Relaxed structures: Y4PtAl3

Biaxial strain was applied to Y4PtAl3 in the (010) plane. Positive strain is tensile. Indices refer to the conventional cell of the ordered crystal (Pmm2). The atoms and the rest of the lattice relaxed, so that the only stress is the imposed one.

Y4PtAl3 (Pmm2), relaxed in PBEsol (VASP):
{"group": "Pmm2", "cell": {"a": 3.782, "b": 4.398, "c": 11.223}, "sites": [["Al", "1b", 0, 0.5, 0.5921], ["Al", "1c", 0.5, 0, 0.2282], ["Al", "1d", 0.5, 0.5, 0.0908], ["Pt", "1a", 0, 0, 0.7313], ["Y", "1a", 0, 0, 0.9977], ["Y", "1b", 0, 0.5, 0.317], ["Y", "1c", 0.5, 0, 0.528], ["Y", "1d", 0.5, 0.5, 0.8037]]}

Y4PtAl3 (Pmm2), -1.5% biaxial strain in the (010) plane, relaxed in r2SCAN (VASP):
{"group": "Pmm2", "cell": {"a": 3.831, "b": 4.459, "c": 11.123}, "sites": [["Al", "1b", 0, 0.5, 0.5916], ["Al", "1c", 0.5, 0, 0.2288], ["Al", "1d", 0.5, 0.5, 0.0906], ["Pt", "1a", 0, 0, 0.7313], ["Y", "1a", 0, 0, 0.9994], ["Y", "1b", 0, 0.5, 0.3147], ["Y", "1c", 0.5, 0, 0.5289], ["Y", "1d", 0.5, 0.5, 0.8036]]}

Y4PtAl3 (Pmm2), -1.5% biaxial strain in the (010) plane, relaxed in PBEsol (VASP):
{"group": "Pmm2", "cell": {"a": 3.725, "b": 4.454, "c": 11.055}, "sites": [["Al", "1b", 0, 0.5, 0.5918], ["Al", "1c", 0.5, 0, 0.2288], ["Al", "1d", 0.5, 0.5, 0.0905], ["Pt", "1a", 0, 0, 0.7311], ["Y", "1a", 0, 0, 0.9972], ["Y", "1b", 0, 0.5, 0.3173], ["Y", "1c", 0.5, 0, 0.5271], ["Y", "1d", 0.5, 0.5, 0.8051]]}

Y4PtAl3 (Pmm2), -3% biaxial strain in the (010) plane, relaxed in r2SCAN (VASP):
{"group": "Pmm2", "cell": {"a": 3.773, "b": 4.512, "c": 10.953}, "sites": [["Al", "1b", 0, 0.5, 0.591], ["Al", "1c", 0.5, 0, 0.2294], ["Al", "1d", 0.5, 0.5, 0.0903], ["Pt", "1a", 0, 0, 0.7312], ["Y", "1a", 0, 0, 0.9991], ["Y", "1b", 0, 0.5, 0.315], ["Y", "1c", 0.5, 0, 0.528], ["Y", "1d", 0.5, 0.5, 0.8047]]}

Y4PtAl3 (Pmm2), -3% biaxial strain in the (010) plane, relaxed in PBEsol (VASP):
{"group": "Pmm2", "cell": {"a": 3.669, "b": 4.508, "c": 10.887}, "sites": [["Al", "1b", 0, 0.5, 0.5914], ["Al", "1c", 0.5, 0, 0.2297], ["Al", "1d", 0.5, 0.5, 0.09], ["Pt", "1a", 0, 0, 0.731], ["Y", "1a", 0, 0, 0.997], ["Y", "1b", 0, 0.5, 0.3174], ["Y", "1c", 0.5, 0, 0.5259], ["Y", "1d", 0.5, 0.5, 0.8064]]}

Y4PtAl3 (Pmm2), -4.5% biaxial strain in the (010) plane, relaxed in r2SCAN (VASP):
{"group": "Pmm2", "cell": {"a": 3.715, "b": 4.571, "c": 10.784}, "sites": [["Al", "1b", 0, 0.5, 0.5908], ["Al", "1c", 0.5, 0, 0.2302], ["Al", "1d", 0.5, 0.5, 0.0899], ["Pt", "1a", 0, 0, 0.7311], ["Y", "1a", 0, 0, 0.9986], ["Y", "1b", 0, 0.5, 0.3154], ["Y", "1c", 0.5, 0, 0.5271], ["Y", "1d", 0.5, 0.5, 0.8057]]}

Y4PtAl3 (Pmm2), -4.5% biaxial strain in the (010) plane, relaxed in PBEsol (VASP):
{"group": "Pmm2", "cell": {"a": 3.612, "b": 4.566, "c": 10.718}, "sites": [["Al", "1b", 0, 0.5, 0.5913], ["Al", "1c", 0.5, 0, 0.2304], ["Al", "1d", 0.5, 0.5, 0.0896], ["Pt", "1a", 0, 0, 0.731], ["Y", "1a", 0, 0, 0.9966], ["Y", "1b", 0, 0.5, 0.3175], ["Y", "1c", 0.5, 0, 0.5248], ["Y", "1d", 0.5, 0.5, 0.8076]]}

Y4PtAl3 (Pmm2), -4.5% biaxial strain in the (010) plane, other dimensions held, relaxed in r2SCAN (VASP):
{"group": "Pmm2", "cell": {"a": 3.715, "b": 4.398, "c": 10.784}, "sites": [["Al", "1b", 0, 0.5, 0.5912], ["Al", "1c", 0.5, 0, 0.2296], ["Al", "1d", 0.5, 0.5, 0.0909], ["Pt", "1a", 0, 0, 0.7315], ["Y", "1a", 0, 0, 0.9998], ["Y", "1b", 0, 0.5, 0.316], ["Y", "1c", 0.5, 0, 0.5237], ["Y", "1d", 0.5, 0.5, 0.8062]]}

Y4PtAl3 (Pmm2), -4.5% biaxial strain in the (010) plane, other dimensions held, relaxed in PBEsol (VASP):
{"group": "Pmm2", "cell": {"a": 3.612, "b": 4.398, "c": 10.718}, "sites": [["Al", "1b", 0, 0.5, 0.5918], ["Al", "1c", 0.5, 0, 0.2298], ["Al", "1d", 0.5, 0.5, 0.0906], ["Pt", "1a", 0, 0, 0.7313], ["Y", "1a", 0, 0, 0.9978], ["Y", "1b", 0, 0.5, 0.3183], ["Y", "1c", 0.5, 0, 0.5212], ["Y", "1d", 0.5, 0.5, 0.8081]]}
